Relaxed structures: TiCuAl2

Films of TiCuAl2 with (100) faces were cut to different thicknesses. Each has the bulk's composition, and bare surfaces. Indices refer to the conventional cell of the ordered crystal (Imm2). On the hexagonal axes of the simpler crystal in which Ti and Cu aren't told apart, (100) is of the type {11-20}. The in-plane lattice was held at the bulk's, and all atoms relaxed.

The (100) surface of TiCuAl2 (Imm2), 4.1 Å film, relaxed in PBE (Quantum ESPRESSO):
12
Lattice="8.8719 0 0 0 4.9713 0 0 0 15.7354" pbc="T T F"
Al 2.195 4.171 6.494
Al 6.677 4.171 6.494
Cu 4.436 0.639 6.636
Ti 0 0.912 6.563
Al 2.299 1.692 7.868
Al 6.572 1.692 7.868
Ti 4.436 3.277 7.868
Cu 0 3.382 7.868
Cu 4.436 0.639 9.1
Ti 0 0.912 9.172
Al 2.195 4.171 9.241
Al 6.677 4.171 9.241

The (100) surface of TiCuAl2 (Imm2), 5.5 Å film, relaxed in PBE (Quantum ESPRESSO):
16
Lattice="8.8719 0 0 0 4.9713 0 0 0 17.1031" pbc="T T F"
Ti 0 0.75 6.199
Al 2.28 4.276 6.744
Al 6.592 4.276 6.744
Cu 4.436 0.629 7.21
Cu 0 3.202 7.212
Al 2.182 1.788 7.599
Al 6.69 1.788 7.599
Ti 4.436 3.177 8.281
Ti 0 0.692 8.822
Al 2.254 4.274 9.504
Al 6.617 4.274 9.504
Cu 4.436 0.716 9.891
Cu 0 3.115 9.893
Al 2.156 1.79 10.359
Al 6.716 1.79 10.359
Ti 4.436 3.235 10.904

The (100) surface of TiCuAl2 (Imm2), 6.8 Å film, relaxed in PBE (Quantum ESPRESSO):
20
Lattice="8.8719 0 0 0 4.9713 0 0 0 18.4708" pbc="T T F"
Ti 0 0.874 6.599
Al 2.174 4.181 6.551
Al 6.698 4.181 6.551
Cu 4.436 0.616 6.743
Al 2.282 1.692 7.804
Al 6.589 1.692 7.804
Cu 0 3.328 7.831
Ti 4.436 3.296 7.875
Ti 0 0.84 9.235
Cu 4.436 0.837 9.235
Al 2.194 4.158 9.235
Al 6.678 4.158 9.235
Cu 0 3.328 10.639
Ti 4.436 3.296 10.596
Al 2.282 1.692 10.667
Al 6.589 1.692 10.667
Cu 4.436 0.616 11.728
Ti 0 0.874 11.871
Al 2.174 4.181 11.92
Al 6.698 4.181 11.92

The (100) surface of TiCuAl2 (Imm2), 8.2 Å film, relaxed in PBE (Quantum ESPRESSO):
24
Lattice="8.8719 0 0 0 4.9713 0 0 0 19.8385" pbc="T T F"
Ti 0 0.839 6.337
Al 2.243 4.232 6.7
Al 6.629 4.232 6.7
Cu 4.436 0.572 7.019
Al 2.255 1.739 7.642
Al 6.616 1.739 7.642
Cu 0 3.258 7.558
Ti 4.436 3.19 8.293
Ti 0 0.773 8.861
Al 2.205 4.259 9.418
Al 6.667 4.259 9.418
Cu 4.436 0.734 9.571
Cu 0 3.22 10.268
Al 2.231 1.774 10.42
Al 6.641 1.774 10.42
Ti 4.436 3.259 10.977
Ti 0 0.704 11.546
Al 2.18 4.225 12.196
Al 6.691 4.225 12.196
Cu 4.436 0.772 12.281
Cu 0 3.058 12.819
Al 2.193 1.746 13.138
Al 6.679 1.746 13.138
Ti 4.436 3.325 13.501
